Crystal record: BeCdHgZnS4 (Pm)

BeCdHgZnS4 was derived from MgCd2ZnTe4 (Pmm2; itself made from MgCdTe2 by substitution) by replacing 50% of the Cd by Hg in an ordered pattern, then replacing Te by S, then replacing Mg by Be.

PBEsol: plane-wave DFT (our DFT code), gave the structure
G0W0@r2SCAN: many-body GW (VASP), at the PBEsol geometry
PET-MAD-S 1.6: machine-learned potential, relaxed for itself

Computing times, on virtual CPUs of a shared AMD EPYC server
Method | k-points | One run
PBEsol (our DFT code) | 6×3×4 | 40 s on 1 CPU
r2SCAN (our DFT code) | 6×3×4 | 33 s on 1 CPU
HSE06 (our DFT code) | 4×2×3 | 70 s on 1 CPU
HSE06 (VASP) | 4×2×3 | not given
G0W0@r2SCAN (VASP) | 4×2×3 | not given
evGW@r2SCAN (VASP) | 3×2×2 | not given
PET-MAD-S 1.6 | n/a | under 1 s on 1 CPU
One run is the wall time to compute the 8-atom cell from scratch, at fixed geometry with those k-points, plus any analysis of its bands, orbitals and charges, which differs between methods. Semilocal runs correct the energies, forces and stresses of HSE06 (our DFT code) and HSE06 (VASP) for a coarse k-mesh, and a single run's time leaves them out.

The G0W0@r2SCAN gap is rough, as its basis and k-mesh aren't fully converged. Spin-orbit coupling is left out of the properties listed below, though the crystal holds Hg. The formation energy's elemental references include the S8 molecule.

The crystal is monoclinic, Pm (No. 6), with a = 5.618 Å, b = 3.812 Å, c = 7.620 Å, β = 90.0°. Its sites are Be 1b (0.494, 1/2, 0.500); Zn 1b (0.504, 1/2, 0.999); Hg 1a (0.998, 0, 0.267); Cd 1a (0.001, 0, 0.736); S 1b (0.294, 1/2, 0.265), 1a (0.736, 0, 0.998), 1b (0.288, 1/2, 0.733), 1a (0.686, 0, 0.502).

Property | PBEsol | G0W0@r2SCAN | PET-MAD-S 1.6
Band gap (eV) | 1.23 | 2.50 | n/a
Formation energy (eV/atom) | −0.645 | n/a | −0.790
Volume per atom (Å³) | 20.40 | n/a | 20.86
Bulk modulus (GPa) | 72 | n/a | 70

In PBEsol the gap is direct; the valence edge is mainly S p. evGW@r2SCAN tends to overestimate gaps. The self-consistent evGW@r2SCAN in the program VASP gives a band gap of 2.76 eV.

At 0 K, PBEsol finds no imaginary vibration at the zone centre.